Crystal record: Ti5Pt5Ge3Si2 (R3m)

The starting structure is that of TiPtGe (F-43m), with 2/5 of the Ge replaced by Si in one ordered arrangement.

The geometry is from PBEsol (VASP, 500 eV cutoff) under symmetry constraints. Single-point runs followed with LAK (VASP). Values from the machine-learned potential SevenNet-0 follow a separate relaxation.

Computing times, on virtual CPUs of a shared server
Method | k-points | One run
PBEsol (VASP) | 7×7×7 | 3.6 min on 12 CPUs
LAK (VASP) | 7×7×7 | 14 min on 16 CPUs
SevenNet-0 | n/a | under 1 s on 1 CPU
One run is the wall time to compute the 15-atom cell from scratch, at fixed geometry with those k-points, plus any analysis of its bands, orbitals and charges, which differs between methods.

Spin-orbit coupling is left out of the properties listed below, though the crystal holds Pt.

Trigonal, R3m (No. 160, hexagonal axes), with a = 4.161 Å, c = 51.014 Å
Si 3a (0, 0, 0.8998), 3a (0, 0, 0.1001)
Ti 3a (0, 0, 0.9997), 3a (0, 0, 0.5997), 3a (0, 0, 0.2001), 3a (0, 0, 0.8000), 3a (0, 0, 0.4004)
Ge 3a (0, 0, 0.2998), 3a (0, 0, 0.5001), 3a (0, 0, 0.7004)
Pt 3a (0, 0, 0.9489), 3a (0, 0, 0.5506), 3a (0, 0, 0.1492), 3a (0, 0, 0.7509), 3a (0, 0, 0.3500)

Band gap (eV): PBEsol gives 0.89, LAK gives 1.18
Formation energy (eV/atom): PBEsol gives −0.934, SevenNet-0 gives −0.925
Volume per atom (Å³): PBEsol gives 17.00, SevenNet-0 gives 17.60
Bulk modulus (GPa): SevenNet-0 gives 148
Harmonic-mean electron mass (m_e): PBEsol gives 0.533, LAK gives 0.566
Harmonic-mean hole mass (m_e): PBEsol gives 0.70, LAK gives 0.64

In PBEsol the gap is indirect; the valence edge is mainly Ti d; the conduction edge is mainly Ti d.

At 0 K, SevenNet-0 finds no imaginary vibration in a supercell of 60 atoms.